Relaxed structures: SrCa8Pd6

Films of SrCa8Pd6 were cut with (0001) or (11-20) faces. Each has the bulk's composition, and bare surfaces. Indices refer to the conventional cell of the ordered crystal (R-3). On the hexagonal axes of the simpler crystal in which Ca and Sr aren't told apart, (0001) is of the type {0001} and (11-20) is of the type {10-10}. The in-plane lattice was held at the bulk's, and all atoms relaxed.

The (0001) surface of SrCa8Pd6 (R-3), 12.0 Å film, relaxed in r2SCAN:
30
Lattice="8.6957 0 0 -4.3479 7.5307 0 0 0 23.0517" pbc="T T F"
Ca 2.856 0.011 6.472
Ca 7.258 2.468 6.472
Ca 2.929 5.052 6.472
Pd 5.835 0.061 7.598
Pd 1.484 2.447 7.598
Pd 5.725 5.022 7.598
Ca 4.348 2.51 8.512
Ca 0 0 8.595
Sr 0 5.02 8.616
Pd 2.869 0.051 9.426
Pd 7.217 2.459 9.426
Pd 2.958 5.02 9.426
Ca 5.799 0.086 10.541
Ca 1.523 2.466 10.541
Ca 5.722 4.979 10.541
Ca -1.374 2.552 12.51
Ca 2.825 5.065 12.51
Ca -1.451 7.445 12.51
Pd 1.39 2.51 13.626
Pd -2.869 5.072 13.626
Pd 1.479 7.48 13.626
Sr 4.348 2.51 14.436
Ca 0 0 14.457
Ca 0 5.02 14.539
Pd -1.378 2.508 15.454
Pd 2.864 5.083 15.454
Pd -1.487 7.47 15.454
Ca 1.419 2.479 16.579
Ca -2.911 5.063 16.579
Ca 1.492 7.52 16.579

The (11-20) surface of SrCa8Pd6 (R-3), 8.6 Å film, relaxed in r2SCAN:
30
Lattice="7.8863 0.0005 0 -1.7027 11.6151 0 0 0 20.2546" pbc="T T F"
Ca 1.841 1.366 6.718
Ca 6.557 5.298 6.701
Ca 3.166 9.418 6.752
Pd 4.134 3.219 6.972
Pd 0.794 7.326 7.015
Pd 5.53 11.099 7.046
Sr 2.703 5.467 7.731
Ca 5.973 1.62 8.02
Ca -0.606 9.336 8.009
Pd 0.74 0.62 9.225
Pd 5.47 4.455 9.173
Pd 2.226 8.395 9.203
Ca 3.18 2.622 9.841
Ca 0.02 6.5 9.903
Ca 4.67 10.395 9.974
Ca 4.605 7.029 10.28
Ca -0.088 3.186 10.414
Ca 1.369 10.923 10.351
Pd 2.351 5.188 11.029
Pd 5.508 1.353 11.082
Pd -0.837 9.028 11.052
Ca 5.005 4.189 12.235
Ca 1.995 8.087 12.246
Sr 0.389 0.341 12.523
Pd 3.745 6.325 13.209
Pd 0.596 10.097 13.24
Pd 6.844 2.589 13.282
Ca 1.25 4.442 13.537
Ca 6.109 8.005 13.502
Ca 4.422 0.511 13.553
